Relaxed structures: W3MoS2Se6

One point defect at a time was put into W3MoS2Se6: Se-on-S antisite; S-on-W antisite (next to 6 Se); Se interstitial. The perfect cell has 24 atoms. Its lattice was held, and the atoms relaxed.

W3MoS2Se6 (started in Cm), relaxed in r2SCAN+D3(BJ)-ATM:
{"group": "Imm2", "cell": {"a": 3.268, "b": 26.215, "c": 5.655}, "sites": [["Mo", "2b", 0, 0.5, 0.3332], ["S", "4d", 0, 0.1926, 0.3331], ["Se", "4d", 0, 0.0638, 0.6669], ["Se", "4d", 0, 0.3148, 0.3324], ["Se", "4d", 0, 0.4362, 0.6677], ["W", "2a", 0, 0, 0.3346], ["W", "4d", 0, 0.25, 0.6661]]}

A neutral Se-on-S antisite in W3MoS2Se6 (Cm), 24-atom cell, relaxed in r2SCAN+D3(BJ):
24
Lattice="-3.2648 0 5.6479 -3.2641 0 -5.6475 -1.632 -12.9615 -2.8237" pbc="T T T"
Se -4.896 -11.295 -4.707
W -4.896 -6.461 -4.708
Se -3.265 -8.158 -3.769
S -3.267 -4.95 -3.766
W -3.264 -0.007 -3.759
Se -6.531 -11.295 -1.88
Se -3.262 -11.295 -1.88
W -6.545 -6.46 -1.893
W -3.248 -6.46 -1.893
Se -3.265 -1.678 -1.883
Se -4.897 -8.125 -0.941
S -1.632 -7.965 -0.94
Se -4.897 -4.791 -0.945
Se -1.632 -4.758 -0.942
Mo -4.896 -0.006 -0.943
Mo -1.633 -0.007 -0.944
Se -4.897 -11.297 0.944
Se -4.896 -1.679 0.946
Se -1.633 -1.678 0.946
W -4.897 -6.461 0.959
Se -3.264 -8.158 1.878
S -3.262 -4.95 1.882
W -3.265 -0.004 1.888
Se -3.264 -1.677 3.764

A neutral Se-on-S antisite in W3MoS2Se6 (Cm), 24-atom cell, relaxed in rVV10:
24
Lattice="-3.3124 0 5.7376 -3.3198 0 -5.7419 -1.6599 -13.0665 -2.8709" pbc="T T T"
Se -4.977 -11.367 -4.788
W -4.977 -6.512 -4.788
Se -3.32 -8.244 -3.833
S -3.322 -4.98 -3.829
W -3.318 -0.007 -3.823
Se -6.636 -11.367 -1.916
Se -3.314 -11.367 -1.914
W -6.651 -6.512 -1.929
W -3.3 -6.512 -1.926
Se -3.317 -1.71 -1.917
Se -4.975 -8.209 -0.959
S -1.659 -8.038 -0.955
Se -4.975 -4.81 -0.963
Se -1.659 -4.775 -0.958
Mo -4.974 -0.006 -0.963
Mo -1.66 -0.007 -0.961
Se -4.973 -11.371 0.955
W -4.974 -6.511 0.972
Se -4.972 -1.713 0.957
Se -1.657 -1.712 0.96
Se -3.315 -8.244 1.907
S -3.313 -4.98 1.911
W -3.315 -0.004 1.916
Se -3.313 -1.708 3.822

A neutral Se-on-S antisite in W3MoS2Se6 (Cm), 24-atom cell, relaxed in r2SCAN+D3(BJ)-ATM:
24
Lattice="-3.2679 0 5.655 -3.2681 0 -5.6551 -1.6341 -13.1076 -2.8276" pbc="T T T"
Se -4.902 -11.442 -4.713
W -4.902 -6.532 -4.715
Se -3.269 -8.23 -3.774
S -3.27 -5.022 -3.772
W -3.268 -0.008 -3.763
Se -6.538 -11.443 -1.882
Se -3.266 -11.443 -1.882
W -6.552 -6.531 -1.896
W -3.252 -6.531 -1.896
Se -3.268 -1.68 -1.885
Se -4.902 -8.197 -0.943
S -1.634 -8.035 -0.942
Se -4.902 -4.862 -0.946
Se -1.634 -4.828 -0.944
Mo -4.901 -0.008 -0.945
Mo -1.635 -0.008 -0.945
Se -4.902 -11.444 0.945
Se -4.901 -1.68 0.947
Se -1.634 -1.68 0.947
W -4.902 -6.533 0.959
Se -3.267 -8.23 1.881
S -3.266 -5.022 1.884
W -3.268 -0.006 1.891
Se -3.267 -1.679 3.769

A neutral S-on-W antisite (next to 6 Se) in W3MoS2Se6 (Cm), 24-atom cell, spin-polarized, relaxed in r2SCAN+D3(BJ):
24
Lattice="-3.2648 0 5.6479 -3.2641 0 -5.6475 -1.632 -12.9615 -2.8237" pbc="T T T"
Se -4.855 -11.302 -4.727
W -4.858 -6.481 -4.725
Se -3.228 -8.183 -3.783
S -3.229 -4.975 -3.78
W -3.269 0 -3.845
Se -6.554 -11.23 -1.969
Se -3.251 -11.291 -1.88
W -6.495 -6.48 -1.9
W -3.226 -6.48 -1.901
Se -3.223 -1.659 -1.903
S -4.861 -7.984 -0.957
S -1.597 -7.987 -0.957
Se -4.862 -4.783 -0.962
Se -1.596 -4.779 -0.959
Mo -4.836 0 -0.974
Mo -1.56 0 -0.894
W -4.863 -6.481 0.924
Se -4.922 -1.731 0.855
Se -1.619 -1.67 0.944
Se -4.829 -11.261 0.973
Se -3.23 -8.178 1.862
S -3.229 -4.978 1.866
S -4.014 0 2.309
Se -3.197 -1.701 3.797

A neutral S-on-W antisite (next to 6 Se) in W3MoS2Se6 (Cm), 24-atom cell, spin-polarized, relaxed in rVV10:
24
Lattice="-3.3124 0 5.7376 -3.3198 0 -5.7419 -1.6599 -13.0665 -2.8709" pbc="T T T"
Se -4.93 -11.375 -4.815
W -4.936 -6.532 -4.803
W -3.326 0 -3.921
Se -3.28 -8.27 -3.844
S -3.281 -5.006 -3.841
Se -6.666 -11.29 -2.02
Se -3.315 -11.366 -1.91
W -6.598 -6.533 -1.933
W -3.276 -6.534 -1.932
Se -3.27 -1.692 -1.944
S -4.937 -8.057 -0.974
S -1.621 -8.06 -0.97
Se -4.938 -4.802 -0.979
Se -1.62 -4.796 -0.974
Mo -4.905 0 -1
Mo -1.582 0 -0.908
W -4.938 -6.533 0.938
Se -5.006 -1.777 0.851
Se -4.9 -11.324 0.994
Se -1.655 -1.701 0.961
Se -3.278 -8.264 1.892
S -3.278 -5.01 1.897
S -4.091 0 2.352
Se -3.24 -1.743 3.865

A neutral S-on-W antisite (next to 6 Se) in W3MoS2Se6 (Cm), 24-atom cell, spin-polarized, relaxed in r2SCAN+D3(BJ)-ATM:
24
Lattice="-3.2679 0 5.655 -3.2681 0 -5.6551 -1.6341 -13.1076 -2.8276" pbc="T T T"
Se -4.861 -11.448 -4.733
W -4.864 -6.554 -4.732
W -3.273 0 -3.851
Se -3.232 -8.256 -3.789
S -3.233 -5.049 -3.786
Se -6.562 -11.377 -1.973
Se -3.253 -11.437 -1.884
W -6.502 -6.553 -1.903
W -3.23 -6.553 -1.904
Se -3.227 -1.659 -1.905
S -4.867 -8.056 -0.959
S -1.599 -8.058 -0.959
Se -4.868 -4.855 -0.963
Se -1.598 -4.852 -0.961
Mo -4.841 0 -0.976
Mo -1.561 0 -0.896
W -4.868 -6.555 0.925
Se -4.928 -1.731 0.855
Se -1.619 -1.671 0.944
Se -4.834 -11.406 0.977
Se -3.234 -8.252 1.864
S -3.233 -5.052 1.868
S -4.017 0 2.312
Se -3.2 -1.702 3.805

A neutral Se interstitial in W3MoS2Se6 (Cm), 24-atom cell, relaxed in r2SCAN+D3(BJ) (doubtful: the cells may differ in a second way, such as a distortion that only some of them made, so their differences needn't come from the stated change):
25
Lattice="-3.2648 0 5.6479 -3.2641 0 -5.6475 -1.632 -12.9615 -2.8237" pbc="T T T"
W -4.888 -6.722 -5.675
W -4.897 -12.594 -5.647
Se -3.221 -8.363 -4.712
S -3.228 -5.357 -4.718
Se -2.522 -3.315 -4.349
Se -4.85 -10.973 -3.766
Mo -6.495 -12.612 -2.886
Mo -3.23 -12.648 -2.85
W -6.489 -6.661 -2.828
W -3.227 -6.713 -2.783
S -4.877 -8.194 -1.901
S -1.575 -8.19 -1.9
Se -4.848 -4.967 -1.887
Se -1.604 -4.978 -1.873
Se -6.506 -10.959 -0.979
Se -3.219 -10.94 -0.995
Se -3.237 -1.361 -0.972
W -4.829 -12.554 -0.002
W -4.822 -6.719 -0.037
S -3.22 -5.185 0.917
Se -3.228 -8.375 0.953
Se -4.874 -10.959 1.893
Se -1.619 -1.322 1.883
Se -4.834 -1.165 1.881
Se -3.224 -1.328 4.649

A neutral Se interstitial in W3MoS2Se6 (Cm), 24-atom cell, relaxed in rVV10 (doubtful: the cells may differ in a second way, such as a distortion that only some of them made, so their differences needn't come from the stated change):
25
Lattice="-3.3124 0 5.7376 -3.3198 0 -5.7419 -1.6599 -13.0665 -2.8709" pbc="T T T"
W -4.986 -6.778 -5.782
W -4.975 -12.696 -5.732
Se -3.286 -8.445 -4.798
S -3.299 -5.408 -4.806
Se -4.92 -11.048 -3.821
Mo -3.275 -12.757 -2.893
Mo -6.591 -12.715 -2.938
W -6.602 -6.71 -2.884
W -3.29 -6.767 -2.832
S -4.967 -8.266 -1.942
S -1.61 -8.262 -1.94
Se -4.936 -4.981 -1.927
Se -1.642 -4.993 -1.911
Se -6.6 -11.036 -0.995
Se -3.26 -11.011 -1.012
Se -3.28 -1.397 -0.983
W -4.904 -6.773 -0.051
W -4.888 -12.654 0.006
S -3.28 -5.215 0.923
Se -3.29 -8.458 0.961
Se -5.868 -3.338 1.315
Se -4.943 -11.034 1.931
Se -1.632 -1.358 1.919
Se -4.893 -1.174 1.918
Se -3.262 -1.363 4.729

A neutral Se interstitial in W3MoS2Se6 (Cm), 24-atom cell, relaxed in r2SCAN+D3(BJ)-ATM (doubtful: the cells may differ in a second way, such as a distortion that only some of them made, so their differences needn't come from the stated change):
25
Lattice="-3.2679 0 5.655 -3.2681 0 -5.6551 -1.6341 -13.1076 -2.8276" pbc="T T T"
W -4.913 -12.735 -5.664
W -4.878 -6.797 -5.672
Se -3.213 -8.443 -4.711
S -3.214 -5.421 -4.713
Se -2.533 -3.36 -4.355
Se -4.867 -11.108 -3.78
Mo -6.514 -12.75 -2.896
Mo -3.245 -12.783 -2.862
W -3.217 -6.79 -2.782
W -6.484 -6.743 -2.825
S -4.869 -8.273 -1.896
S -1.566 -8.269 -1.892
Se -1.592 -5.058 -1.868
Se -4.842 -5.049 -1.882
Se -6.525 -11.097 -0.987
Se -3.236 -11.078 -1
Se -3.251 -1.349 -0.98
W -4.851 -12.699 -0.012
W -4.816 -6.796 -0.027
S -3.211 -5.264 0.927
Se -3.219 -8.455 0.959
Se -4.888 -11.096 1.884
Se -1.632 -1.314 1.876
Se -4.858 -1.173 1.871
Se -3.24 -1.32 4.65
